Relaxed structures: Mg2Zn3O5

The amount of N in Mg2Zn3O5 was varied, by putting it in place of one O atom (site 4 of 5) in cells of 30 and 10 atoms. In each cell the atoms and the lattice relaxed.

N substituting for O (site 4 of 5) in Mg2Zn3O5 (R3m), 6.67% N, spin-polarized, relaxed in PBE (VASP):
30
Lattice="4.8936 2.8257 -0.0001 0 5.6514 -0.0002 0 -1.8844 13.3462" pbc="T T T"
O 1.631 2.819 1.963
O 4.887 2.829 1.963
O 3.269 5.655 1.963
Zn 0 1.883 2.669
Zn 3.262 1.883 2.669
Zn 1.631 4.71 2.703
O 0 1.884 4.692
O 3.263 1.884 4.692
N 1.631 4.71 4.654
Zn 1.631 0.893 5.343
Zn 0.042 3.792 5.343
Zn 3.22 3.792 5.343
O 1.631 0.952 7.357
O 3.272 3.762 7.357
O 4.884 6.588 7.356
Zn 0.007 -0.004 8.037
Zn 1.631 2.833 8.037
Zn 3.256 5.647 8.037
O 0.001 -0.001 10.039
O 1.631 2.827 10.038
O 3.261 5.65 10.038
Mg 0 1.883 10.662
Mg 3.262 1.883 10.662
Mg 1.631 4.709 10.666
O 0 1.884 12.657
O 3.262 1.884 12.657
O 1.631 4.708 12.66
Mg 1.631 0.942 13.32
Mg 3.263 3.767 13.32
Mg 4.893 6.593 13.32

N substituting for O (site 4 of 5) in Mg2Zn3O5 (R3m), 20% N, spin-polarized, relaxed in PBE (VASP):
10
Lattice="1.6222 2.8098 0 3.2445 0 0 -1.6222 -0.9366 -13.4323" pbc="T T T"
O 3.244 1.873 -11.479
Zn 1.622 0.937 -10.711
N 1.622 0.937 -8.729
Zn 0 0 -8.048
O 0 0 -6.023
Zn 3.244 1.873 -5.332
O 3.244 1.873 -3.335
Mg 1.622 0.937 -2.696
O 1.622 0.937 -0.706
Mg 0 0 -0.028
